Computed properties of SrCaScAgTe4 (P2/m)

This crystal was modelled from Ca2ScAgTe4 (P2/m) by replacing 50% of the Ca by Sr in an ordered pattern.

Structure relaxed by HSE06 in the program VASP. Also run on that structure: G0W0@r2SCAN (VASP). Relaxed separately: r2SCAN (VASP).

Computing times, on virtual CPUs of a shared Intel Xeon server
Method | k-points | One run
HSE06 (VASP) | 2×3×2 | 5 min on 4 CPUs
r2SCAN (VASP) | 4×6×4 | 3.7 min on 2 CPUs
TPSS (VASP) | 4×6×4 | 2.7 min on 4 CPUs
MN15-L (VASP) | 4×6×4 | 17 min on 4 CPUs
PBE0 (VASP) | 2×3×2 | 2.8 min on 6 CPUs
G0W0@r2SCAN (VASP) | 2×3×2 | 94 min on 16 CPUs
evGW0@r2SCAN (VASP) | 2×3×2 | 76 min on 16 CPUs
One run is the wall time to compute the 8-atom cell from scratch, at fixed geometry with those k-points, plus any analysis of its bands, orbitals and charges, which differs between methods. Semilocal runs correct the energies, forces and stresses of HSE06 (VASP) for a coarse k-mesh, and a single run's time leaves them out.

A machine-learned potential finds that this structure, once disturbed, distorts and gains at least 12 meV per atom. The G0W0@r2SCAN gap is rough, as its basis and k-mesh aren't fully converged. Spin-orbit coupling is left out of the properties listed below, though the crystal holds Te. The HSE06 k-mesh is coarse, which can put its gap about 0.1 eV off.

The crystal is monoclinic (P2/m). Its primitive cell in extended XYZ format, in Å:
8
Lattice="7.5609 0 0.0221 0 4.4091 0 -2.6014 0 7.3436" pbc="T T T"
Sr 3.78 2.205 0.011
Ca 2.48 0 3.683
Sc -1.301 2.205 3.672
Ag 0 0 0
Te -0.186 0 5.331
Te 5.146 0 2.035
Te 1.04 2.205 1.893
Te 3.919 2.205 5.473

Property | HSE06 | G0W0@r2SCAN | r2SCAN
Band gap (eV) | 1.06 | 1.45 | 0.54
Formation energy (eV/atom) | −1.361 | n/a | −1.381
Volume per atom (Å³) | 30.63 | n/a | 30.76
Bulk modulus (GPa) | 45 | n/a | 46
Harmonic-mean hole mass (m_e) | n/a | n/a | 0.44
Shear modulus (GPa) | 21 | n/a | 22

In HSE06 the gap is indirect; the valence edge is mainly Te p; the conduction edge is mainly Sc d. The self-consistent evGW0@r2SCAN in the program VASP gives a band gap of 1.68 eV. PBEsol in the program VASP disagrees on the band gap, giving 0.08 eV.

At 0 K, PBEsol in the program VASP finds a vibration that is very soft or unstable.